Relaxed structures: Sc3RuPt2

In Sc3RuPt2, every Pt atom was replaced by Cu or Ag. Each began in the structure of Sc3RuPt2, and the atoms and the lattice relaxed within its symmetry.

Sc3RuPt2 (P4/mmm), relaxed in WC (Quantum ESPRESSO):
{"group": "P4/mmm", "cell": {"a": 3.283, "c": 9.347}, "sites": [["Pt", "2h", 0.5, 0.5, 0.1656], ["Ru", "1d", 0.5, 0.5, 0.5], ["Sc", "1a", 0, 0, 0], ["Sc", "2g", 0, 0, 0.3396]]}

Sc3RuPt2 (P4/mmm), relaxed in vdW-DF2 (VASP):
{"group": "P4/mmm", "cell": {"a": 3.351, "c": 9.946}, "sites": [["Pt", "2h", 0.5, 0.5, 0.1672], ["Ru", "1d", 0.5, 0.5, 0.5], ["Sc", "1a", 0, 0, 0], ["Sc", "2g", 0, 0, 0.3419]]}

Sc3RuCu2 (P4/mmm), relaxed in PBEsol (our DFT code):
{"group": "P4/mmm", "cell": {"a": 3.195, "c": 9.616}, "sites": [["Cu", "2h", 0.5, 0.5, 0.168], ["Ru", "1d", 0.5, 0.5, 0.5], ["Sc", "1a", 0, 0, 0], ["Sc", "2g", 0, 0, 0.3407]]}

Sc3RuCu2 (P4/mmm), relaxed in WC (Quantum ESPRESSO):
{"group": "P4/mmm", "cell": {"a": 3.195, "c": 9.607}, "sites": [["Cu", "2h", 0.5, 0.5, 0.1677], ["Ru", "1d", 0.5, 0.5, 0.5], ["Sc", "1a", 0, 0, 0], ["Sc", "2g", 0, 0, 0.3403]]}

Sc3RuCu2 (P4/mmm), relaxed in vdW-DF2 (VASP):
{"group": "P4/mmm", "cell": {"a": 3.299, "c": 9.952}, "sites": [["Cu", "2h", 0.5, 0.5, 0.1662], ["Ru", "1d", 0.5, 0.5, 0.5], ["Sc", "1a", 0, 0, 0], ["Sc", "2g", 0, 0, 0.3416]]}

Sc3RuAg2 (P4/mmm), relaxed in PBEsol (our DFT code):
{"group": "P4/mmm", "cell": {"a": 3.253, "c": 10.287}, "sites": [["Ag", "2h", 0.5, 0.5, 0.1749], ["Ru", "1d", 0.5, 0.5, 0.5], ["Sc", "1a", 0, 0, 0], ["Sc", "2g", 0, 0, 0.3534]]}

Sc3RuAg2 (P4/mmm), relaxed in WC (Quantum ESPRESSO):
{"group": "P4/mmm", "cell": {"a": 3.253, "c": 10.312}, "sites": [["Ag", "2h", 0.5, 0.5, 0.1748], ["Ru", "1d", 0.5, 0.5, 0.5], ["Sc", "1a", 0, 0, 0], ["Sc", "2g", 0, 0, 0.3533]]}

Sc3RuAg2 (P4/mmm), relaxed in vdW-DF2 (VASP):
{"group": "P4/mmm", "cell": {"a": 3.355, "c": 10.754}, "sites": [["Ag", "2h", 0.5, 0.5, 0.1733], ["Ru", "1d", 0.5, 0.5, 0.5], ["Sc", "1a", 0, 0, 0], ["Sc", "2g", 0, 0, 0.3557]]}

Sc3RuAg2 (P4/mmm), held on the lattice of Sc3RuPt2, relaxed in r2SCAN (our DFT code):
{"group": "P4/mmm", "cell": {"a": 3.308, "c": 9.391}, "sites": [["Ag", "2h", 0.5, 0.5, 0.1707], ["Ru", "1d", 0.5, 0.5, 0.5], ["Sc", "1a", 0, 0, 0], ["Sc", "2g", 0, 0, 0.3468]]}

Sc3RuAg2 (P4/mmm), held on the lattice of Sc3RuPt2, relaxed in PBEsol (our DFT code):
{"group": "P4/mmm", "cell": {"a": 3.282, "c": 9.315}, "sites": [["Ag", "2h", 0.5, 0.5, 0.1706], ["Ru", "1d", 0.5, 0.5, 0.5], ["Sc", "1a", 0, 0, 0], ["Sc", "2g", 0, 0, 0.3466]]}

Sc3RuAg2 (P4/mmm), held on the lattice of Sc3RuPt2, relaxed in WC (Quantum ESPRESSO):
{"group": "P4/mmm", "cell": {"a": 3.283, "c": 9.347}, "sites": [["Ag", "2h", 0.5, 0.5, 0.1707], ["Ru", "1d", 0.5, 0.5, 0.5], ["Sc", "1a", 0, 0, 0], ["Sc", "2g", 0, 0, 0.3467]]}

Sc3RuAg2 (P4/mmm), held on the lattice of Sc3RuPt2, relaxed in vdW-DF2 (VASP):
{"group": "P4/mmm", "cell": {"a": 3.35, "c": 9.954}, "sites": [["Ag", "2h", 0.5, 0.5, 0.1716], ["Ru", "1d", 0.5, 0.5, 0.5], ["Sc", "1a", 0, 0, 0], ["Sc", "2g", 0, 0, 0.3494]]}
